Relaxed structures: V2O5

The amount of P in V2O5 was varied, by putting it in place of one O atom (2-fold site) in cells of 28 and 14 atoms. In each cell the atoms and the lattice relaxed.

P substituting for O (2-fold site) in V2O5 (Pmmn), 5% P, spin-polarized, relaxed in r2SCAN (VASP):
{"group": "Amm2", "cell": {"a": 11.856, "b": 7.153, "c": 8.522}, "sites": [["O", "2a", 0, 0, 0.0109], ["O", "4c", 0.146, 0, 0.7602], ["O", "4c", 0.1478, 0, 0.2417], ["O", "4c", 0.3184, 0, 0.9996], ["O", "4c", 0.3344, 0, 0.5091], ["O", "4e", 0.5, 0.2336, 0.9982], ["O", "8f", 0.1878, 0.2456, 0.5115], ["O", "8f", 0.354, 0.2484, 0.2628], ["P", "2a", 0, 0, 0.4564], ["V", "4c", 0.1488, 0, 0.053], ["V", "4c", 0.1797, 0, 0.5778], ["V", "8f", 0.3548, 0.2457, 0.9498]]}

P substituting for O (2-fold site) in V2O5 (Pmmn), 5% P, spin-polarized, relaxed in PBEsol (VASP) (doubtful: the result may have an error that comes from the set-up or the analysis):
{"group": "Amm2", "cell": {"a": 11.781, "b": 7.154, "c": 8.405}, "sites": [["O", "2a", 0, 0, 0.0055], ["O", "4c", 0.1392, 0, 0.2466], ["O", "4c", 0.1425, 0, 0.7607], ["O", "4c", 0.3172, 0, 0.004], ["O", "4c", 0.333, 0, 0.5075], ["O", "4e", 0.5, 0.2342, 0.9975], ["O", "8f", 0.1849, 0.2475, 0.5127], ["O", "8f", 0.3521, 0.2485, 0.7616], ["P", "2a", 0, 0, 0.4417], ["V", "4c", 0.1478, 0, 0.0535], ["V", "4c", 0.1773, 0, 0.5764], ["V", "8f", 0.3536, 0.2456, 0.9514]]}

P substituting for O (2-fold site) in V2O5 (Pmmn), 10% P, spin-polarized, relaxed in r2SCAN (VASP) (doubtful: two programs disagree under PBEsol):
14
Lattice="0 0 3.5799 0 -4.099 0 12.6902 0 0" pbc="T T T"
O 6.345 -4.062 1.754
V 4.614 -3.664 1.754
V 8.076 -3.664 1.754
O 4.606 -2.069 1.754
O 8.084 -2.069 1.754
O 2.638 -0.024 1.754
O 10.052 -0.024 1.754
P 0 -4.05 3.543
O 4.243 -4.084 3.543
O 8.447 -4.084 3.543
O 2.109 -2.048 3.543
O 10.581 -2.048 3.543
V 2.29 -0.452 3.543
V 10.401 -0.452 3.543

P substituting for O (2-fold site) in V2O5 (Pmmn), 10% P, spin-polarized, relaxed in PBEsol (VASP) (doubtful: two programs disagree under PBEsol):
14
Lattice="0 0 3.5792 0 -4.0058 0 12.6959 0 0" pbc="T T T"
O 6.348 -3.964 1.753
V 4.611 -3.598 1.753
V 8.084 -3.598 1.753
O 4.597 -1.998 1.753
O 8.099 -1.998 1.753
O 2.628 -0.032 1.753
O 10.068 -0.032 1.753
O 4.232 -3.992 3.543
O 8.464 -3.992 3.543
P 0 -3.921 3.543
O 2.062 -2.03 3.543
O 10.634 -2.03 3.543
V 2.277 -0.43 3.543
V 10.419 -0.43 3.543
